Computed properties of Cs2TeSeS4 (P1)

Cs2TeSeS4 was modelled from RbSeS2 (P1) by replacing 50% of the Se by Te in an ordered pattern, then replacing Rb by Cs.

Structure relaxed by PBEsol in our DFT code. Also run on that structure: G0W0@r2SCAN (VASP).

Computing times, on virtual CPUs of a shared Intel Xeon server
Method | k-points | One run
PBEsol (our DFT code) | 4×4×4 | 2.2 min on 1 CPU
r2SCAN (our DFT code) | 4×4×4 | 98 s on 1 CPU
HSEsol (VASP) | 3×2×2 | not given
HSE06 (our DFT code) | 3×3×3 | 3.6 min on 1 CPU
G0W0@r2SCAN (VASP) | 3×3×2 | not given
evGW@r2SCAN (VASP) | 3×2×2 | not given
One run is the wall time to compute the 8-atom cell from scratch, at fixed geometry with those k-points, plus any analysis of its bands, orbitals and charges, which differs between methods. Semilocal runs correct the energies, forces and stresses of HSE06 (our DFT code) for a coarse k-mesh, and a single run's time leaves them out.

The G0W0@r2SCAN gap is rough, as its basis and k-mesh aren't fully converged. Spin-orbit coupling is left out of the properties listed below, though the crystal holds Te. The formation energy's elemental references include the S8 molecule.

data_Cs2TeSeS4
_symmetry_space_group_name_H-M 'P1'
_symmetry_Int_Tables_number 1
_cell_length_a 6.284
_cell_length_b 6.348
_cell_length_c 7.344
_cell_angle_alpha 87.87
_cell_angle_beta 72.25
_cell_angle_gamma 71.22
loop_
_atom_site_label
_atom_site_fract_x
_atom_site_fract_y
_atom_site_fract_z
S1 0.1101 0.4834 0.1582
S2 0.1888 0.2954 0.3826
S3 0.521 0.9973 0.7206
S4 0.6455 0.7369 0.8815
Te1 0.5097 0.3929 0.8492
Se1 0.8903 0.1542 0.522
Cs1 0.9967 0.0189 0.0171
Cs2 0.4614 0.6815 0.3815

Band gap (eV): PBEsol gives 1.18, G0W0@r2SCAN gives 2.22
Formation energy (eV/atom): PBEsol gives −0.566
Volume per atom (Å³): PBEsol gives 32.95

In PBEsol the gap is nearly direct; the valence edge is mainly S p; the conduction edge is mainly S p, Te p and Se p. evGW@r2SCAN tends to overestimate gaps. The self-consistent evGW@r2SCAN in the program VASP gives a band gap of 2.48 eV. The hybrid HSE06 in our DFT code disagrees on the volume per atom, giving 35.48 Å³.

At 0 K, r2SCAN in our DFT code finds no imaginary vibration at the zone centre.